Relaxed structures: Ca3STe2

Films of Ca3STe2 with (11-20) faces were cut to different thicknesses. Each has the bulk's composition, and bare surfaces. Indices refer to the conventional cell of the ordered crystal (P-3m1). On the cubic axes of the simpler crystal in which S and Te aren't told apart, (11-20) is of the type {110}. The in-plane lattice was held at the bulk's, and all atoms relaxed.

The (11-20) surface of Ca3STe2 (P-3m1), 4.3 Å film, relaxed in HSE06 (VASP):
12
Lattice="10.7197 0 0 0 7.5199 0 0 0 15.1406" pbc="T T F"
Te 1.839 1.232 6.174
Te 8.881 6.288 6.174
S 5.36 3.76 6.791
Ca 7.026 1.43 6.86
Ca 0 3.76 6.909
Ca 3.694 6.09 6.86
Ca 0 0 8.232
S 5.36 0 8.35
Ca 3.694 2.33 8.281
Ca 7.026 5.19 8.281
Te 8.881 2.528 8.967
Te 1.839 4.992 8.967

The (11-20) surface of Ca3STe2 (P-3m1), 4.3 Å film, relaxed in PBEsol (VASP):
12
Lattice="10.5893 0 0 0 7.4232 0 0 0 15.1406" pbc="T T F"
Te 1.82 1.209 6.19
Te 8.77 6.215 6.19
Ca 6.941 1.411 6.846
S 5.295 3.712 6.795
Ca 3.649 6.012 6.846
Ca 0 3.712 6.894
Ca 0 0 8.247
S 5.295 0 8.346
Ca 3.649 2.301 8.294
Ca 6.941 5.122 8.294
Te 8.77 2.503 8.951
Te 1.82 4.92 8.951

The (11-20) surface of Ca3STe2 (P-3m1), 4.3 Å film, relaxed in r2SCAN (VASP):
12
Lattice="10.7207 0 0 0 7.5283 0 0 0 15.1406" pbc="T T F"
Te 1.845 1.238 6.179
Te 8.876 6.29 6.179
Ca 7.023 1.429 6.845
S 5.36 3.764 6.793
Ca 3.697 6.099 6.845
Ca 0 3.764 6.906
Ca 0 0 8.235
S 5.36 0 8.347
Ca 3.697 2.335 8.295
Ca 7.023 5.193 8.295
Te 8.876 2.526 8.961
Te 1.845 5.003 8.961

The (11-20) surface of Ca3STe2 (P-3m1), 6.4 Å film, relaxed in HSE06 (VASP):
18
Lattice="10.7197 0 0 0 7.5199 0 0 0 17.2812" pbc="T T F"
Te 1.932 1.166 6.281
Te 8.788 6.354 6.281
Ca 0 3.76 6.472
Ca 6.85 1.419 6.707
S 5.36 3.76 6.738
Ca 3.87 6.101 6.707
Ca 0 0 8.641
S 5.36 0 8.641
Ca 3.688 2.442 8.641
Te 8.933 2.558 8.641
Te 1.787 4.962 8.641
Ca 7.032 5.078 8.641
S 5.36 3.76 10.543
Ca 6.85 1.419 10.574
Ca 3.87 6.101 10.574
Ca 0 3.76 10.809
Te 1.932 1.166 11
Te 8.788 6.354 11

The (11-20) surface of Ca3STe2 (P-3m1), 6.4 Å film, relaxed in PBEsol (VASP):
18
Lattice="10.5893 0 0 0 7.4232 0 0 0 17.2812" pbc="T T F"
Te 1.906 1.146 6.306
Te 8.684 6.277 6.306
Ca 0 3.712 6.483
Ca 6.768 1.395 6.721
Ca 3.822 6.029 6.721
S 5.295 3.712 6.755
Ca 0 0 8.641
S 5.295 0 8.641
Ca 3.649 2.408 8.641
Te 8.826 2.532 8.641
Te 1.764 4.891 8.641
Ca 6.941 5.015 8.641
S 5.295 3.712 10.526
Ca 6.768 1.395 10.561
Ca 3.822 6.029 10.561
Ca 0 3.712 10.798
Te 1.906 1.146 10.975
Te 8.684 6.277 10.975

The (11-20) surface of Ca3STe2 (P-3m1), 6.4 Å film, relaxed in r2SCAN (VASP):
18
Lattice="10.7207 0 0 0 7.5283 0 0 0 17.2812" pbc="T T F"
Te 1.936 1.169 6.279
Te 8.785 6.359 6.279
Ca 0 3.764 6.468
Ca 6.851 1.416 6.701
S 5.36 3.764 6.738
Ca 3.87 6.112 6.701
Ca 0 0 8.641
S 5.36 0 8.641
Ca 3.692 2.445 8.641
Te 8.932 2.561 8.641
Te 1.789 4.968 8.641
Ca 7.029 5.083 8.641
S 5.36 3.764 10.543
Ca 6.851 1.416 10.58
Ca 3.87 6.112 10.58
Ca 0 3.764 10.813
Te 1.936 1.169 11.002
Te 8.785 6.359 11.002

The (11-20) surface of Ca3STe2 (P-3m1), 8.6 Å film, relaxed in HSE06 (VASP):
24
Lattice="10.7197 0 0 0 7.5199 0 0 0 19.4218" pbc="T T F"
Te 1.969 1.211 6.176
Te 8.751 6.309 6.176
Ca 0 3.76 6.529
Ca 6.889 1.381 6.794
S 5.36 3.76 6.779
Ca 3.83 6.139 6.794
Ca 0 0 8.276
Ca 3.709 2.435 8.5
Ca 7.011 5.085 8.5
S 5.36 0 8.622
Te 8.937 2.566 8.672
Te 1.782 4.954 8.672
Te 1.782 1.194 10.75
S 5.36 3.76 10.799
Te 8.937 6.326 10.75
Ca 7.011 1.325 10.922
Ca 3.709 6.195 10.922
Ca 0 3.76 11.146
S 5.36 0 12.643
Ca 3.83 2.379 12.628
Ca 6.889 5.141 12.628
Ca 0 0 12.893
Te 8.751 2.549 13.246
Te 1.969 4.971 13.246

The (11-20) surface of Ca3STe2 (P-3m1), 8.6 Å film, relaxed in PBEsol (VASP):
24
Lattice="10.5893 0 0 0 7.4232 0 0 0 19.4218" pbc="T T F"
Te 1.954 1.195 6.225
Te 8.635 6.228 6.225
Ca 0 3.712 6.546
Ca 6.803 1.36 6.817
S 5.295 3.712 6.805
Ca 3.786 6.063 6.817
Ca 0 0 8.304
Ca 3.674 2.408 8.536
Ca 6.916 5.015 8.536
S 5.295 0 8.655
Te 8.832 2.539 8.684
Te 1.757 4.884 8.684
Te 1.757 1.172 10.738
Te 8.832 6.251 10.738
S 5.295 3.712 10.767
Ca 6.916 1.304 10.886
Ca 3.674 6.12 10.886
Ca 0 3.712 11.117
S 5.295 0 12.616
Ca 3.786 2.351 12.604
Ca 6.803 5.072 12.604
Ca 0 0 12.876
Te 8.635 2.517 13.197
Te 1.954 4.907 13.197

The (11-20) surface of Ca3STe2 (P-3m1), 8.6 Å film, relaxed in r2SCAN (VASP):
24
Lattice="10.7207 0 0 0 7.5283 0 0 0 19.4218" pbc="T T F"
Te 1.974 1.211 6.178
Te 8.746 6.317 6.178
Ca 0 3.764 6.515
Ca 6.884 1.38 6.78
S 5.36 3.764 6.777
Ca 3.836 6.148 6.78
Ca 0 0 8.284
Ca 3.714 2.441 8.51
Ca 7.007 5.087 8.51
S 5.36 0 8.629
Te 8.935 2.568 8.661
Te 1.786 4.961 8.661
Te 1.786 1.196 10.761
S 5.36 3.764 10.793
Te 8.935 6.332 10.761
Ca 7.007 1.323 10.912
Ca 3.714 6.205 10.912
Ca 0 3.764 11.137
S 5.36 0 12.645
Ca 3.836 2.384 12.641
Ca 6.884 5.144 12.641
Ca 0 0 12.907
Te 8.746 2.553 13.243
Te 1.974 4.976 13.243
